Relaxed structures: TeI2

In TeI2, every I atom was replaced by Cl or Br. Each began in the structure of TeI2, and the atoms and the lattice relaxed within its symmetry.

TeI2 (P42/mnm), unstable to distortion according to a learned potential, relaxed in LDA (Quantum ESPRESSO):
{"group": "P4_2/mnm", "cell": {"a": 8.091, "c": 3.99}, "sites": [["I", "4f", 0.1923, 0.8077, 0.5], ["Te", "2a", 0, 0, 0]]}

TeI2 (P42/mnm), unstable to distortion according to a learned potential, relaxed in r2SCAN+D4 (VASP):
{"group": "P4_2/mnm", "cell": {"a": 8.532, "c": 4.104}, "sites": [["I", "4f", 0.1799, 0.8201, 0.5], ["Te", "2a", 0, 0, 0]]}

TeCl2 (P42/mnm), unstable to distortion according to a learned potential, relaxed in r2SCAN+D3(BJ) (VASP) (doubtful):
{"group": "P4_2/mnm", "cell": {"a": 7.933, "c": 3.719}, "sites": [["Cl", "4f", 0.1656, 0.8344, 0.5], ["Te", "2a", 0, 0, 0]]}

TeCl2 (P42/mnm), unstable to distortion according to a learned potential, relaxed in rev-vdW-DF2 (VASP):
{"group": "P4_2/mnm", "cell": {"a": 7.802, "c": 3.739}, "sites": [["Cl", "4f", 0.1704, 0.8296, 0.5], ["Te", "2a", 0, 0, 0]]}

TeCl2 (P42/mnm), unstable to distortion according to a learned potential, relaxed in LDA (Quantum ESPRESSO):
{"group": "P4_2/mnm", "cell": {"a": 7.548, "c": 3.647}, "sites": [["Cl", "4f", 0.1761, 0.8239, 0.5], ["Te", "2a", 0, 0, 0]]}

TeCl2 (P42/mnm), unstable to distortion according to a learned potential, relaxed in r2SCAN+D4 (VASP):
{"group": "P4_2/mnm", "cell": {"a": 7.975, "c": 3.724}, "sites": [["Cl", "4f", 0.1647, 0.8353, 0.5], ["Te", "2a", 0, 0, 0]]}

TeBr2 (P42/mnm), unstable to distortion according to a learned potential, relaxed in r2SCAN+D3(BJ) (VASP):
{"group": "P4_2/mnm", "cell": {"a": 8.116, "c": 3.858}, "sites": [["Br", "4f", 0.1745, 0.8255, 0.5], ["Te", "2a", 0, 0, 0]]}

TeBr2 (P42/mnm), unstable to distortion according to a learned potential, relaxed in rev-vdW-DF2 (VASP):
{"group": "P4_2/mnm", "cell": {"a": 7.933, "c": 3.868}, "sites": [["Br", "4f", 0.1816, 0.8184, 0.5], ["Te", "2a", 0, 0, 0]]}

TeBr2 (P42/mnm), unstable to distortion according to a learned potential, relaxed in LDA (Quantum ESPRESSO):
{"group": "P4_2/mnm", "cell": {"a": 7.697, "c": 3.773}, "sites": [["Br", "4f", 0.1868, 0.8132, 0.5], ["Te", "2a", 0, 0, 0]]}

TeBr2 (P42/mnm), unstable to distortion according to a learned potential, relaxed in r2SCAN+D4 (VASP):
{"group": "P4_2/mnm", "cell": {"a": 8.155, "c": 3.864}, "sites": [["Br", "4f", 0.1735, 0.8265, 0.5], ["Te", "2a", 0, 0, 0]]}

TeBr2 (P42/mnm), held on the lattice of TeI2, relaxed in r2SCAN+D3(BJ) (VASP):
{"group": "P4_2/mnm", "cell": {"a": 8.49, "c": 4.095}, "sites": [["Br", "4f", 0.1599, 0.8401, 0.5], ["Te", "2a", 0, 0, 0]]}

TeBr2 (P42/mnm), held on the lattice of TeI2, relaxed in rev-vdW-DF2 (VASP):
{"group": "P4_2/mnm", "cell": {"a": 8.327, "c": 4.092}, "sites": [["Br", "4f", 0.1658, 0.8342, 0.5], ["Te", "2a", 0, 0, 0]]}

TeBr2 (P42/mnm), held on the lattice of TeI2, relaxed in LDA (Quantum ESPRESSO):
{"group": "P4_2/mnm", "cell": {"a": 8.091, "c": 3.99}, "sites": [["Br", "4f", 0.1694, 0.8306, 0.5], ["Te", "2a", 0, 0, 0]]}

TeBr2 (P42/mnm), held on the lattice of TeI2, relaxed in r2SCAN+D4 (VASP):
{"group": "P4_2/mnm", "cell": {"a": 8.532, "c": 4.103}, "sites": [["Br", "4f", 0.1589, 0.8411, 0.5], ["Te", "2a", 0, 0, 0]]}
